Monoclinic Sn2PbGe5Te2Se6 from first principles

Sn2PbGe5Te2Se6 was modelled from SnGe3SSe3 (Pm; itself made from GeSe by substitution) by replacing S by Te, then replacing 16.7% of the Ge by Pb in an ordered pattern.

Method
We optimised the atoms and lattice with plane-wave rVV10 in the DFT code, keeping the symmetry. We then ran the hybrid HSE06 and r2SCAN+rVV10 on the result.

Computing times, on virtual CPUs of a shared Intel Xeon (Granite Rapids) server
Method | k-points | One run
rVV10 | 4×4×4 | 2.1 min on 4 CPUs
r2SCAN+rVV10 | 4×4×4 | 5.7 min on 2 CPUs
HSE06 | 2×2×2 | 14 min on 2 CPUs
One run is the wall time to compute the 16-atom cell from scratch, at fixed geometry with those k-points, plus any analysis of its bands, orbitals and charges, which differs between methods.

The HSE06 k-mesh misses a band edge, which was reached by a step of 0.20 eV along the rVV10 bands. Spin-orbit coupling is left out of the properties listed below, though the crystal holds Pb and Te. In rVV10, the conduction edge lies off the points of symmetry and was only roughly located, which at times puts the electron mass 10% or more off. The geometry comes from the rVV10 functional, which tends to make lattice constants too large, by up to about 3%.

Structure
The crystal is monoclinic (Cm). Its primitive cell in POSCAR format:
Sn2PbGe5Te2Se6
1.0
-4.6798 -4.1299 -0.0461
4.6798 -4.1299 0.0461
-0.0459 -4.1299 11.6614
Te Pb Ge Se Sn
2 1 5 6 2
Direct
0.3412 0.8205 0.8462
0.8333 0.3126 0.8462
0.8356 0.7717 0.8926
0.3781 0.2693 0.8526
0.5257 0.8715 0.6088
0.0197 0.3655 0.6088
0.2456 0.8741 0.3803
0.7434 0.3747 0.3819
0.4072 0.9342 0.1585
0.9069 0.4327 0.1604
0.3206 0.3146 0.3649
0.8205 0.8145 0.3649
0.9349 0.9266 0.6385
0.44 0.4258 0.6342
0.8764 0.9987 0.1307
0.3707 0.4929 0.1307

Properties
Property | rVV10 | HSE06 | r2SCAN+rVV10
Band gap (eV) | 0.67 | 1.10 | 0.89
Formation energy (eV/atom) | −0.274 | n/a | n/a
Volume per atom (Å³) | 28.17 | n/a | n/a
Harmonic-mean electron mass (m_e) | 0.280 | n/a | 0.293

In rVV10 the gap is nearly direct in this ordered cell; the valence edge is mainly Te p and Se p.